Cu2Sc3GaO8 (R-3m)

This crystal was derived from ZnGa2O4 (Fd-3m) by replacing 75% of the Ga by Sc in an ordered pattern, then replacing Zn by Cu.

How was it computed?
We optimised the atoms and lattice with plane-wave PBE, keeping the symmetry. For comparison we relaxed it with the machine-learned potential SevenNet-0 and r2SCAN.

Computing times, on virtual CPUs of a shared Intel Xeon (Granite Rapids) server
Method | k-points | One run
PBE | 6×6×6 | 1.9 min on 2 CPUs
r2SCAN | 6×6×6 | 2.5 min on 2 CPUs
HSE06 | 3×3×3 | 5.4 min on 2 CPUs
SevenNet-0 | n/a | under 1 s on 1 CPU
One run is the wall time to compute the 14-atom cell from scratch, at fixed geometry with those k-points, plus any analysis of its bands, orbitals and charges, which differs between methods.

PBE often misses the gap of magnetic compounds like this one. Bulk Cu2Sc3GaO8 was computed with parallel spins. At its relaxed geometry under PBE, the lower of two antiparallel starts ends within 15 meV per magnetic atom, so the true order is left open.

Where are the atoms?
The crystal is trigonal (R-3m). Its primitive cell in extended XYZ format, in Å:
14
Lattice="-0.0926 4.3111 4.3111 4.3111 -0.0926 4.3111 4.3111 4.3111 -0.0926" pbc="T T T"
O 5.288 3.283 5.288
O 5.374 5.374 7.379
O 7.383 7.383 7.383
O 7.379 5.374 5.374
O 3.279 3.279 3.279
O 3.283 5.288 5.288
O 5.374 7.379 5.374
O 5.288 5.288 3.283
Cu 8.526 8.526 8.526
Cu 2.136 2.136 2.136
Sc 3.175 3.175 5.377
Sc 3.175 5.377 3.175
Sc 5.377 3.175 3.175
Ga 5.331 5.331 5.331

What is known of its stability?
At 0 K, SevenNet-0 finds no imaginary vibration at the zone centre.

What does the calculation predict?
Formation energy (eV/atom): PBE gives −2.223, SevenNet-0 gives −2.303, r2SCAN gives −2.496
Spin moment per atom (μB): PBE gives 0.14, r2SCAN gives 0.14
Volume per atom (Å³): PBE gives 11.81, SevenNet-0 gives 11.78, r2SCAN gives 11.49
Bulk modulus (GPa): SevenNet-0 gives 147

It has no band gap in PBE, and the states at the Fermi level are mainly Cu d and O p.